Relaxed structures: HfTe2

The amount of Mg in HfTe2 was varied, by putting it in place of one Hf atom in cells of 27 and 12 atoms. In each cell the atoms and the lattice relaxed.

Mg substituting for Hf in HfTe2 (P-3m1), 11.1% Mg, relaxed in r2SCAN+rVV10:
{"group": "R-3m", "cell": {"a": 11.933, "c": 20.101}, "sites": [["Hf", "6c", 0, 0, 0.3328], ["Hf", "18f", 0, 0.3302, 0], ["Mg", "3a", 0, 0, 0], ["Te", "18h", 0.1062, 0.5531, 0.5797], ["Te", "18h", 0.1109, 0.2219, 0.5797], ["Te", "18h", 0.1111, 0.2221, 0.2472]]}

Mg substituting for Hf in HfTe2 (P-3m1), 11.1% Mg, relaxed in rVV10:
{"group": "R-3m", "cell": {"a": 12.078, "c": 20.118}, "sites": [["Hf", "6c", 0, 0, 0.3326], ["Hf", "18f", 0, 0.3303, 0], ["Mg", "3a", 0, 0, 0], ["Te", "18h", 0.1064, 0.5532, 0.5786], ["Te", "18h", 0.1109, 0.2218, 0.5785], ["Te", "18h", 0.1111, 0.2222, 0.246]]}

Mg substituting for Hf in HfTe2 (P-3m1), 25% Mg, relaxed in r2SCAN+rVV10:
{"group": "C2/m", "cell": {"a": 13.228, "b": 7.981, "c": 9.545, "beta": 133.59}, "sites": [["Hf", "2b", 0, 0.5, 0], ["Hf", "4f", 0.25, 0.25, 0.5], ["Mg", "2a", 0, 0, 0], ["Te", "4i", 0.0351, 0.5, 0.3343], ["Te", "4i", 0.0399, 0, 0.3422], ["Te", "8j", 0.2152, 0.2554, 0.1694]]}

Mg substituting for Hf in HfTe2 (P-3m1), 25% Mg, relaxed in rVV10:
{"group": "C2/m", "cell": {"a": 13.258, "b": 8.09, "c": 9.62, "beta": 133.26}, "sites": [["Hf", "2b", 0, 0.5, 0], ["Hf", "4f", 0.25, 0.25, 0.5], ["Mg", "2a", 0, 0, 0], ["Te", "4i", 0.0337, 0.5, 0.3345], ["Te", "4i", 0.0382, 0, 0.3419], ["Te", "8j", 0.2163, 0.2552, 0.1691]]}
